Relaxed structures: CaFe2As2

Biaxial strain was applied to CaFe2As2 in the (110) plane. Positive strain is tensile. Indices refer to the conventional cell of the ordered crystal (I4/mmm). The atoms and the rest of the lattice relaxed, so that the only stress is the imposed one.

CaFe2As2 (I4/mmm), -0.8% biaxial strain in the (110) plane, relaxed in PBEsol (VASP):
{"group": "Fmmm", "cell": {"a": 5.523, "b": 5.591, "c": 10.112}, "sites": [["As", "8i", 0, 0, 0.136], ["Ca", "4b", 0, 0, 0.5], ["Fe", "8f", 0.25, 0.25, 0.25]]}

CaFe2As2 (I4/mmm), -1.6% biaxial strain in the (110) plane, relaxed in PBEsol (VASP):
{"group": "Fmmm", "cell": {"a": 5.478, "b": 5.616, "c": 10.031}, "sites": [["As", "8i", 0, 0, 0.1354], ["Ca", "4b", 0, 0, 0.5], ["Fe", "8f", 0.25, 0.25, 0.25]]}

CaFe2As2 (I4/mmm), -2.4% biaxial strain in the (110) plane, relaxed in PBEsol (VASP):
{"group": "Fmmm", "cell": {"a": 5.434, "b": 5.642, "c": 9.949}, "sites": [["As", "8i", 0, 0, 0.1348], ["Ca", "4b", 0, 0, 0.5], ["Fe", "8f", 0.25, 0.25, 0.25]]}

CaFe2As2 (I4/mmm), -2.4% biaxial strain in the (110) plane, other dimensions held, relaxed in PBEsol (VASP):
{"group": "Fmmm", "cell": {"a": 5.434, "b": 5.567, "c": 9.949}, "sites": [["As", "8i", 0, 0, 0.134], ["Ca", "4b", 0, 0, 0.5], ["Fe", "8f", 0.25, 0.25, 0.25]]}
